Relaxed structures: Rh5Pt3

Films of Rh5Pt3 with (110) faces were cut to different thicknesses. Each has the bulk's composition, and bare surfaces. Indices refer to the conventional cell of the ordered crystal (P4/mmm). On the cubic axes of the simpler crystal in which Rh and Pt aren't told apart, (110) is of the type {100}. The in-plane lattice was held at the bulk's, and all atoms relaxed.

Rh5Pt3 (P4/mmm), relaxed in PBEsol:
{"group": "P4/mmm", "cell": {"a": 2.709, "c": 15.337}, "sites": [["Pt", "1b", 0, 0, 0.5], ["Pt", "2h", 0.5, 0.5, 0.1264], ["Rh", "1a", 0, 0, 0], ["Rh", "2g", 0, 0, 0.2534], ["Rh", "2h", 0.5, 0.5, 0.3721]]}

The (110) surface of Rh5Pt3 (P4/mmm), 3.8 Å film, relaxed in r2SCAN:
16
Lattice="15.419 0 0 0 3.8528 0 0 0 14.9156" pbc="T T F"
Pt 1.916 0 6.532
Pt 13.503 0 6.532
Pt 7.71 1.926 6.528
Rh 5.763 0 6.602
Rh 9.656 0 6.602
Rh 0 1.926 6.568
Rh 3.867 1.926 6.6
Rh 11.552 1.926 6.6
Rh 0 0 8.347
Rh 3.867 0 8.316
Rh 11.552 0 8.316
Rh 5.763 1.926 8.314
Rh 9.656 1.926 8.314
Pt 7.71 0 8.388
Pt 1.916 1.926 8.383
Pt 13.503 1.926 8.383

The (110) surface of Rh5Pt3 (P4/mmm), 3.8 Å film, relaxed in PBEsol:
16
Lattice="15.3366 0 0 0 3.8311 0 0 0 14.9156" pbc="T T F"
Pt 1.911 0 6.538
Pt 13.426 0 6.538
Pt 7.668 1.916 6.534
Rh 5.734 0 6.6
Rh 9.602 0 6.6
Rh 0 1.916 6.574
Rh 3.849 1.916 6.599
Rh 11.488 1.916 6.599
Rh 0 0 8.341
Rh 3.849 0 8.316
Rh 11.488 0 8.316
Rh 5.734 1.916 8.315
Rh 9.602 1.916 8.315
Pt 7.668 0 8.382
Pt 1.911 1.916 8.377
Pt 13.426 1.916 8.377

The (110) surface of Rh5Pt3 (P4/mmm), 5.7 Å film, relaxed in r2SCAN:
24
Lattice="15.419 0 0 0 3.8528 0 0 0 16.8312" pbc="T T F"
Pt 1.941 0 6.549
Pt 13.478 0 6.549
Rh 0 1.926 6.537
Pt 7.71 1.926 6.55
Rh 5.762 0 6.582
Rh 9.657 0 6.582
Rh 3.879 1.926 6.589
Rh 11.54 1.926 6.589
Rh 0 0 8.416
Rh 3.9 0 8.416
Pt 7.71 0 8.416
Rh 11.519 0 8.416
Pt 1.915 1.926 8.416
Rh 5.742 1.926 8.416
Rh 9.677 1.926 8.416
Pt 13.504 1.926 8.416
Rh 5.762 0 10.249
Rh 9.657 0 10.249
Rh 3.879 1.926 10.242
Rh 11.54 1.926 10.242
Pt 1.941 0 10.282
Pt 13.478 0 10.282
Rh 0 1.926 10.294
Pt 7.71 1.926 10.281

The (110) surface of Rh5Pt3 (P4/mmm), 5.7 Å film, relaxed in PBEsol:
24
Lattice="15.3366 0 0 0 3.8311 0 0 0 16.8312" pbc="T T F"
Rh 0 1.916 6.549
Pt 1.931 0 6.557
Rh 5.732 0 6.588
Rh 9.604 0 6.588
Pt 13.405 0 6.557
Rh 3.858 1.916 6.594
Pt 7.668 1.916 6.556
Rh 11.479 1.916 6.594
Rh 0 0 8.416
Rh 3.878 0 8.416
Pt 7.668 0 8.416
Rh 11.459 0 8.416
Pt 1.91 1.916 8.416
Rh 5.715 1.916 8.416
Rh 9.621 1.916 8.416
Pt 13.427 1.916 8.416
Rh 5.732 0 10.243
Rh 9.604 0 10.243
Rh 3.858 1.916 10.237
Rh 11.479 1.916 10.237
Pt 1.931 0 10.274
Pt 13.405 0 10.274
Rh 0 1.916 10.282
Pt 7.668 1.916 10.275

The (110) surface of Rh5Pt3 (P4/mmm), 7.7 Å film, relaxed in r2SCAN:
32
Lattice="15.419 0 0 0 3.8528 0 0 0 18.7468" pbc="T T F"
Pt 1.926 0 6.538
Pt 13.493 0 6.538
Rh 0 1.926 6.53
Pt 7.71 1.926 6.547
Rh 5.759 0 6.569
Rh 9.66 0 6.569
Rh 3.887 1.926 6.572
Rh 11.532 1.926 6.572
Rh 0 0 8.406
Rh 3.912 0 8.406
Pt 7.71 0 8.429
Rh 11.507 0 8.406
Pt 1.936 1.926 8.423
Rh 5.732 1.926 8.41
Rh 9.687 1.926 8.41
Pt 13.483 1.926 8.423
Pt 1.936 0 10.324
Rh 5.732 0 10.337
Rh 9.687 0 10.337
Pt 13.483 0 10.324
Rh 0 1.926 10.341
Rh 3.912 1.926 10.341
Pt 7.71 1.926 10.318
Rh 11.507 1.926 10.341
Rh 0 0 12.216
Rh 3.887 0 12.174
Pt 7.71 0 12.199
Rh 11.532 0 12.174
Pt 1.926 1.926 12.209
Rh 5.759 1.926 12.178
Rh 9.66 1.926 12.178
Pt 13.493 1.926 12.209

The (110) surface of Rh5Pt3 (P4/mmm), 7.7 Å film, relaxed in PBEsol:
32
Lattice="15.3366 0 0 0 3.8311 0 0 0 18.7468" pbc="T T F"
Rh 0 1.916 6.548
Pt 1.92 0 6.551
Rh 5.731 0 6.584
Rh 9.606 0 6.584
Pt 13.416 0 6.551
Rh 3.863 1.916 6.586
Pt 7.668 1.916 6.558
Rh 11.473 1.916 6.586
Rh 0 0 8.409
Rh 3.887 0 8.412
Pt 7.668 0 8.43
Rh 11.449 0 8.412
Pt 1.926 1.916 8.425
Rh 5.706 1.916 8.414
Rh 9.63 1.916 8.414
Pt 13.411 1.916 8.425
Pt 1.926 0 10.322
Rh 5.706 0 10.333
Rh 9.63 0 10.333
Pt 13.411 0 10.322
Rh 0 1.916 10.338
Rh 3.887 1.916 10.335
Pt 7.668 1.916 10.317
Rh 11.449 1.916 10.335
Rh 0 0 12.199
Rh 3.863 0 12.161
Pt 7.668 0 12.189
Rh 11.473 0 12.161
Pt 1.92 1.916 12.196
Rh 5.731 1.916 12.163
Rh 9.606 1.916 12.163
Pt 13.416 1.916 12.196

The (110) surface of Rh5Pt3 (P4/mmm), 9.6 Å film, relaxed in r2SCAN:
40
Lattice="15.419 0 0 0 3.8528 0 0 0 20.6623" pbc="T T F"
Pt 1.94 0 6.515
Pt 13.479 0 6.515
Rh 0 1.926 6.54
Pt 7.71 1.926 6.538
Rh 5.775 0 6.574
Rh 9.644 0 6.574
Rh 3.877 1.926 6.567
Rh 11.542 1.926 6.567
Rh 0 0 8.366
Rh 3.907 0 8.384
Pt 7.71 0 8.44
Rh 11.512 0 8.384
Pt 1.939 1.926 8.417
Rh 5.728 1.926 8.381
Rh 9.691 1.926 8.381
Pt 13.48 1.926 8.417
Pt 1.934 0 10.331
Rh 5.725 0 10.331
Rh 9.694 0 10.331
Pt 13.485 0 10.331
Rh 0 1.926 10.331
Rh 3.918 1.926 10.331
Pt 7.71 1.926 10.331
Rh 11.501 1.926 10.331
Pt 7.71 0 12.222
Pt 1.939 1.926 12.246
Pt 13.48 1.926 12.246
Rh 0 0 12.296
Rh 3.907 0 12.278
Rh 11.512 0 12.278
Rh 5.728 1.926 12.282
Rh 9.691 1.926 12.282
Pt 1.94 0 14.147
Rh 5.775 0 14.088
Rh 9.644 0 14.088
Pt 13.479 0 14.147
Rh 0 1.926 14.123
Rh 3.877 1.926 14.095
Pt 7.71 1.926 14.124
Rh 11.542 1.926 14.095

The (110) surface of Rh5Pt3 (P4/mmm), 9.6 Å film, relaxed in PBEsol:
40
Lattice="15.3366 0 0 0 3.8311 0 0 0 20.6623" pbc="T T F"
Pt 1.93 0 6.537
Pt 13.407 0 6.537
Rh 5.743 0 6.592
Rh 9.593 0 6.592
Rh 0 1.916 6.559
Rh 3.856 1.916 6.586
Pt 7.668 1.916 6.556
Rh 11.48 1.916 6.586
Rh 0 0 8.385
Rh 3.883 0 8.398
Pt 7.668 0 8.443
Rh 11.454 0 8.398
Pt 1.929 1.916 8.423
Rh 5.702 1.916 8.397
Rh 9.634 1.916 8.397
Pt 13.408 1.916 8.423
Pt 1.924 0 10.331
Rh 5.699 0 10.331
Rh 9.637 0 10.331
Pt 13.412 0 10.331
Rh 0 1.916 10.331
Rh 3.892 1.916 10.331
Pt 7.668 1.916 10.331
Rh 11.444 1.916 10.331
Pt 7.668 0 12.219
Pt 1.929 1.916 12.24
Pt 13.408 1.916 12.24
Rh 0 0 12.277
Rh 3.883 0 12.264
Rh 11.454 0 12.264
Rh 5.702 1.916 12.266
Rh 9.634 1.916 12.266
Pt 1.93 0 14.126
Rh 5.743 0 14.07
Rh 9.593 0 14.07
Pt 13.407 0 14.126
Rh 0 1.916 14.103
Rh 3.856 1.916 14.077
Pt 7.668 1.916 14.106
Rh 11.48 1.916 14.077
